CsRbVF6 (F-43m)

CsRbVF6 was derived from Rb2GeF6 (Fm-3m) by replacing 50% of the Rb by Cs in an ordered pattern, then replacing Ge by V.

How was it computed?
Structure relaxed by PBE in the program GPAW. Relaxed separately: the machine-learned potential CHGNet 0.3.0 and RPBE (Quantum ESPRESSO).

Computing times, on virtual CPUs of a shared server
Method | k-points | One run
PBE (GPAW) | 5×5×5 | 1.9 min on 2 CPUs
RPBE (Quantum ESPRESSO) | 5×5×5 | not given
r2SCAN (GPAW) | 5×5×5 | 5.2 min on 8 CPUs
B3LYP (VASP) | 3×3×3 | not given
CHGNet 0.3.0 | n/a | under 1 s on 1 CPU
One run is the wall time to compute the 9-atom cell from scratch, at fixed geometry with those k-points, plus any analysis of its bands, orbitals and charges, which differs between methods.

PBE often misses the gap of magnetic compounds like this one. Bulk CsRbVF6 was computed with parallel spins. At its relaxed geometry under PBE, one antiparallel start ends about 30 meV per magnetic atom lower, so the moment, gap and stability given are not the ground state's.

Where are the atoms?
The crystal is cubic (F-43m). Its primitive cell in POSCAR format:
CsRbVF6
1.0
0 4.4997 4.4997
4.4997 0 4.4997
4.4997 4.4997 0
F V Cs Rb
6 1 1 1
Direct
0.7918 0.7918 0.2082
0.7918 0.2082 0.7918
0.2082 0.7918 0.2082
0.2082 0.2082 0.7918
0.2082 0.7918 0.7918
0.7918 0.2082 0.2082
0 0 0
0.75 0.75 0.75
0.25 0.25 0.25

V has 6 F at 1.87 Å.

What does the calculation predict?
Formation energy (eV/atom): PBE gives −2.917, RPBE gives −2.946
Spin moment per atom (μB): PBE gives 0.11, RPBE gives 0.11
Volume per atom (Å³): PBE gives 20.25, CHGNet 0.3.0 gives 20.19, RPBE gives 22.67
Highest TO phonon at Γ (cm⁻¹): PBE gives 560, CHGNet 0.3.0 gives 608

It has no band gap in PBE.

What is known of its stability?
At 0 K, PBE finds it unstable in this magnetic order.